Relaxed structures: Ta3Sn

The amount of Be in Ta3Sn was varied, by putting it in place of one Sn atom in cells of 64, 32 and 16 atoms. In each cell the atoms and the lattice relaxed.

Ta3Sn (Pm-3n), relaxed in vdW-DF-cx (VASP):
{"group": "Pm-3n", "cell": {"a": 5.276}, "sites": [["Sn", "2a", 0, 0, 0], ["Ta", "6c", 0, 0.5, 0.25]]}

Be substituting for Sn in Ta3Sn (Pm-3n), 6.25% Be, relaxed in r2SCAN (our DFT code):
{"group": "Pm-3", "cell": {"a": 10.563}, "sites": [["Be", "1a", 0, 0, 0], ["Sn", "1b", 0.5, 0.5, 0.5], ["Sn", "3c", 0, 0.5, 0.5], ["Sn", "3d", 0, 0, 0.5], ["Sn", "8i", 0.25, 0.25, 0.25], ["Ta", "12j", 0, 0.2387, 0.1227], ["Ta", "12j", 0, 0.2515, 0.3749], ["Ta", "12k", 0.1248, 0.5, 0.2508], ["Ta", "12k", 0.249, 0.3745, 0.5]]}

Be substituting for Sn in Ta3Sn (Pm-3n), 6.25% Be, relaxed in PBEsol (our DFT code):
{"group": "Pm-3", "cell": {"a": 10.498}, "sites": [["Be", "1a", 0, 0, 0], ["Sn", "1b", 0.5, 0.5, 0.5], ["Sn", "3c", 0, 0.5, 0.5], ["Sn", "3d", 0, 0, 0.5], ["Sn", "8i", 0.25, 0.25, 0.25], ["Ta", "12j", 0, 0.238, 0.1226], ["Ta", "12j", 0, 0.2516, 0.3751], ["Ta", "12k", 0.1247, 0.5, 0.251], ["Ta", "12k", 0.2488, 0.3745, 0.5]]}

Be substituting for Sn in Ta3Sn (Pm-3n), 6.25% Be, relaxed in HSE06 (our DFT code):
{"group": "Pm-3", "cell": {"a": 10.562}, "sites": [["Be", "1a", 0, 0, 0], ["Sn", "1b", 0.5, 0.5, 0.5], ["Sn", "3c", 0, 0.5, 0.5], ["Sn", "3d", 0, 0, 0.5], ["Sn", "8i", 0.25, 0.25, 0.25], ["Ta", "12j", 0, 0.2371, 0.1234], ["Ta", "12j", 0, 0.2527, 0.3752], ["Ta", "12k", 0.1244, 0.5, 0.2514], ["Ta", "12k", 0.2491, 0.3745, 0.5]]}

Be substituting for Sn in Ta3Sn (Pm-3n), 12.5% Be, relaxed in r2SCAN (our DFT code):
{"group": "Im-3", "cell": {"a": 10.539}, "sites": [["Be", "2a", 0, 0, 0], ["Sn", "6b", 0, 0, 0.5], ["Sn", "8c", 0.25, 0.25, 0.25], ["Ta", "24g", 0, 0.1231, 0.2398], ["Ta", "24g", 0, 0.3747, 0.2508]]}

Be substituting for Sn in Ta3Sn (Pm-3n), 12.5% Be, relaxed in PBEsol (our DFT code):
{"group": "Im-3", "cell": {"a": 10.473}, "sites": [["Be", "2a", 0, 0, 0], ["Sn", "6b", 0, 0, 0.5], ["Sn", "8c", 0.25, 0.25, 0.25], ["Ta", "24g", 0, 0.1232, 0.2394], ["Ta", "24g", 0, 0.3749, 0.2507]]}

Be substituting for Sn in Ta3Sn (Pm-3n), 12.5% Be, relaxed in HSE06 (our DFT code):
{"group": "Im-3", "cell": {"a": 10.539}, "sites": [["Be", "2a", 0, 0, 0], ["Sn", "6b", 0, 0, 0.5], ["Sn", "8c", 0.25, 0.25, 0.25], ["Ta", "24g", 0, 0.1237, 0.2384], ["Ta", "24g", 0, 0.3752, 0.2512]]}

Be substituting for Sn in Ta3Sn (Pm-3n), 25% Be, relaxed in r2SCAN (our DFT code):
{"group": "Fm-3", "cell": {"a": 10.505}, "sites": [["Be", "4a", 0, 0, 0], ["Sn", "4b", 0, 0, 0.5], ["Sn", "8c", 0.25, 0.25, 0.25], ["Ta", "48h", 0, 0.2367, 0.1232]]}

Be substituting for Sn in Ta3Sn (Pm-3n), 25% Be, relaxed in PBEsol (our DFT code):
{"group": "Fm-3", "cell": {"a": 10.438}, "sites": [["Be", "4a", 0, 0, 0], ["Sn", "4b", 0, 0, 0.5], ["Sn", "8c", 0.25, 0.25, 0.25], ["Ta", "48h", 0, 0.2366, 0.1231]]}

Be substituting for Sn in Ta3Sn (Pm-3n), 25% Be, relaxed in vdW-DF-cx (VASP):
{"group": "Fm-3", "cell": {"a": 10.467}, "sites": [["Be", "4a", 0, 0, 0], ["Sn", "4b", 0, 0, 0.5], ["Sn", "8c", 0.25, 0.25, 0.25], ["Ta", "48h", 0, 0.2366, 0.1231]]}

Be substituting for Sn in Ta3Sn (Pm-3n), 25% Be, relaxed in LAK (VASP):
{"group": "Fm-3", "cell": {"a": 10.656}, "sites": [["Be", "4a", 0, 0, 0], ["Sn", "4b", 0, 0, 0.5], ["Sn", "8c", 0.25, 0.25, 0.25], ["Ta", "48h", 0, 0.2366, 0.1235]]}

Be substituting for Sn in Ta3Sn (Pm-3n), 25% Be, relaxed in HSE06 (our DFT code):
{"group": "Fm-3", "cell": {"a": 10.514}, "sites": [["Be", "4a", 0, 0, 0], ["Sn", "4b", 0, 0, 0.5], ["Sn", "8c", 0.25, 0.25, 0.25], ["Ta", "48h", 0, 0.2352, 0.1235]]}
